Relaxed structures: ScGe2

In ScGe2, one Sc atom in 10 was replaced by Zr or Hf. All runs used one cell of 30 atoms, in which the atoms and the lattice relaxed.

ScGe2 (C2/c), relaxed in r2SCAN:
{"group": "C2/c", "cell": {"a": 3.865, "b": 15.091, "c": 3.786, "beta": 90.06}, "sites": [["Ge", "4e", 0, 0.2522, 0.25], ["Ge", "4e", 0, 0.4444, 0.75], ["Sc", "4e", 0, 0.1031, 0.75]]}

ScGe2 (C2/c), relaxed in PBEsol:
{"group": "C2/c", "cell": {"a": 3.852, "b": 14.668, "c": 3.777, "beta": 90.04}, "sites": [["Ge", "4e", 0, 0.2511, 0.75], ["Ge", "4e", 0, 0.441, 0.25], ["Sc", "4e", 0, 0.101, 0.25]]}

ScGe2 (C2/c), relaxed in HSE06:
{"group": "C2/c", "cell": {"a": 3.876, "b": 14.955, "c": 3.789, "beta": 90.05}, "sites": [["Ge", "4e", 0, 0.2523, 0.25], ["Ge", "4e", 0, 0.4431, 0.75], ["Sc", "4e", 0, 0.1022, 0.75]]}

Zr substituting for Sc in ScGe2 (C2/c), 1 in 10, relaxed in r2SCAN:
30
Lattice="-3.8574 0 -7.5655 1.9287 7.5491 3.7827 7.7175 0 -3.7842" pbc="T T T"
Ge 1.935 0.847 -8.51
Ge 3.86 3.804 -8.512
Zr 0.001 1.569 -6.62
Sc 3.856 1.559 -6.624
Ge 5.791 3.749 -6.62
Ge 1.929 3.753 -6.62
Ge 3.856 6.713 -6.62
Ge -1.933 0.847 -4.73
Ge 1.936 0.842 -4.732
Ge 5.788 0.84 -4.73
Ge 0.002 3.797 -4.74
Ge 3.862 3.796 -4.734
Sc -1.93 5.992 -4.721
Sc 1.931 5.984 -4.728
Sc 5.788 5.984 -4.73
Sc 0.001 1.562 -2.833
Sc 3.858 1.562 -2.843
Sc 7.721 1.559 -2.835
Ge 1.93 3.743 -2.838
Ge 5.786 3.749 -2.839
Ge 0.002 6.698 -2.835
Ge 3.858 6.698 -2.84
Ge 7.721 6.713 -2.839
Sc 5.789 5.992 -0.954
Ge 1.924 0.842 -0.943
Ge -0.002 3.796 -0.941
Ge 3.858 3.797 -0.936
Sc 1.928 5.984 -0.947
Ge 1.931 3.753 0.945
Ge 3.858 6.709 0.945

Zr substituting for Sc in ScGe2 (C2/c), 1 in 10, relaxed in PBEsol:
30
Lattice="-3.8458 0 -7.5447 1.9229 7.3453 3.7724 7.6945 0 -3.7738" pbc="T T T"
Ge 1.931 0.869 -8.491
Ge 3.848 3.688 -8.489
Zr 0.001 1.5 -6.602
Sc 3.844 1.487 -6.604
Ge 1.923 3.666 -6.602
Ge 5.774 3.659 -6.603
Ge 3.845 6.482 -6.604
Ge -1.93 0.869 -4.714
Ge 1.931 0.864 -4.714
Ge 5.771 0.867 -4.717
Ge 0.001 3.688 -4.722
Ge 3.849 3.682 -4.721
Sc -1.924 5.86 -4.708
Sc 1.925 5.855 -4.713
Sc 5.771 5.852 -4.717
Sc 0.002 1.488 -2.826
Sc 3.846 1.488 -2.834
Sc 7.698 1.487 -2.829
Ge 1.924 3.657 -2.83
Ge 5.769 3.659 -2.83
Ge 0 6.473 -2.827
Ge 3.848 6.473 -2.832
Ge 7.697 6.482 -2.83
Sc 5.771 5.86 -0.952
Ge 1.917 0.864 -0.945
Ge -0.001 3.682 -0.938
Ge 3.847 3.688 -0.937
Sc 1.923 5.855 -0.946
Ge 1.925 3.666 0.942
Ge 3.847 6.471 0.943

Zr substituting for Sc in ScGe2 (C2/c), 1 in 10, relaxed in HSE06:
30
Lattice="-3.8673 0 -7.5655 1.9337 7.4797 3.7828 7.7395 0 -3.7852" pbc="T T T"
Ge 1.94 0.861 -8.51
Ge 3.871 3.769 -8.513
Zr 0.002 1.544 -6.621
Sc 3.868 1.529 -6.625
Ge 1.933 3.718 -6.621
Ge 5.811 3.715 -6.622
Ge 3.868 6.631 -6.62
Ge -1.937 0.861 -4.731
Ge 1.94 0.856 -4.733
Ge 5.805 0.852 -4.731
Ge 0.003 3.761 -4.741
Ge 3.873 3.761 -4.737
Sc 1.936 5.943 -4.727
Sc 5.805 5.943 -4.731
Sc -1.935 5.951 -4.72
Sc 0.002 1.532 -2.83
Sc 3.868 1.532 -2.845
Sc 7.743 1.529 -2.836
Ge 1.935 3.708 -2.838
Ge 5.8 3.715 -2.839
Ge 0.003 6.617 -2.835
Ge 3.868 6.617 -2.841
Ge 7.743 6.631 -2.842
Sc 5.806 5.951 -0.956
Ge 1.931 0.856 -0.942
Ge -0.002 3.761 -0.939
Ge 3.868 3.761 -0.935
Sc 1.934 5.943 -0.949
Ge 1.938 3.718 0.945
Ge 3.869 6.627 0.945

Hf substituting for Sc in ScGe2 (C2/c), 1 in 10, relaxed in r2SCAN:
30
Lattice="-3.8547 0 -7.5596 1.9273 7.5371 3.7798 7.7116 0 -3.781" pbc="T T T"
Ge 1.925 0.854 -8.499
Ge 3.857 3.797 -8.506
Hf 0.001 1.567 -6.615
Sc 3.857 1.555 -6.621
Ge 1.922 3.738 -6.616
Ge 5.787 3.743 -6.614
Ge 3.851 6.701 -6.613
Ge 5.784 0.838 -4.726
Ge -1.923 0.854 -4.732
Ge 1.928 0.852 -4.735
Ge 0.001 3.784 -4.739
Ge 3.859 3.789 -4.73
Sc -1.925 5.981 -4.717
Sc 1.928 5.972 -4.726
Sc 5.784 5.978 -4.726
Sc 0.003 1.557 -2.829
Sc 3.853 1.557 -2.842
Sc 7.711 1.555 -2.83
Ge 1.928 3.737 -2.835
Ge 5.78 3.743 -2.837
Ge 0.008 6.69 -2.833
Ge 3.848 6.69 -2.838
Ge 7.716 6.701 -2.838
Sc 5.781 5.981 -0.954
Ge 1.928 0.852 -0.936
Ge -0.003 3.789 -0.94
Ge 3.855 3.784 -0.932
Sc 1.928 5.972 -0.945
Ge 1.934 3.738 0.945
Ge 3.855 6.706 0.945

Hf substituting for Sc in ScGe2 (C2/c), 1 in 10, relaxed in PBEsol:
30
Lattice="-3.8436 0 -7.5399 1.9218 7.3367 3.77 7.6895 0 -3.7711" pbc="T T T"
Ge 1.923 0.873 -8.481
Ge 3.846 3.684 -8.483
Hf 0.001 1.498 -6.598
Sc 3.845 1.484 -6.602
Ge 1.918 3.655 -6.598
Ge 5.771 3.654 -6.598
Ge 3.841 6.473 -6.598
Ge -1.922 0.873 -4.715
Ge 1.925 0.871 -4.717
Ge 5.767 0.865 -4.713
Ge 0.001 3.678 -4.722
Ge 3.847 3.678 -4.719
Sc 1.922 5.847 -4.712
Sc 5.767 5.849 -4.713
Sc -1.919 5.852 -4.705
Sc 0.003 1.485 -2.822
Sc 3.842 1.485 -2.833
Sc 7.69 1.484 -2.825
Ge 1.923 3.652 -2.828
Ge 5.764 3.654 -2.829
Ge 0.005 6.466 -2.825
Ge 3.84 6.466 -2.831
Ge 7.693 6.473 -2.828
Sc 5.764 5.852 -0.951
Ge 1.92 0.871 -0.938
Ge -0.002 3.678 -0.937
Ge 3.844 3.678 -0.934
Sc 1.923 5.847 -0.944
Ge 1.927 3.655 0.942
Ge 3.844 6.468 0.942

Hf substituting for Sc in ScGe2 (C2/c), 1 in 10, relaxed in HSE06:
30
Lattice="-3.8661 0 -7.5609 1.9331 7.4734 3.7805 7.7366 0 -3.7827" pbc="T T T"
Ge 1.935 0.864 -8.502
Ge 3.87 3.766 -8.508
Hf 0.002 1.544 -6.617
Sc 3.869 1.528 -6.622
Ge 1.929 3.709 -6.617
Ge 5.809 3.711 -6.617
Ge 3.865 6.625 -6.615
Ge -1.931 0.864 -4.731
Ge 1.936 0.861 -4.734
Ge 5.803 0.851 -4.727
Ge 0.003 3.755 -4.739
Ge 3.871 3.759 -4.734
Sc -1.932 5.945 -4.718
Sc 1.935 5.937 -4.726
Sc 5.803 5.941 -4.727
Sc 0.003 1.53 -2.829
Sc 3.866 1.53 -2.844
Sc 7.736 1.528 -2.833
Ge 1.935 3.704 -2.836
Ge 5.797 3.711 -2.838
Ge 0.007 6.612 -2.833
Ge 3.862 6.612 -2.839
Ge 7.741 6.625 -2.84
Sc 5.801 5.945 -0.955
Ge 1.933 0.861 -0.938
Ge -0.002 3.759 -0.938
Ge 3.867 3.755 -0.933
Sc 1.935 5.937 -0.946
Ge 1.94 3.709 0.945
Ge 3.868 6.626 0.944
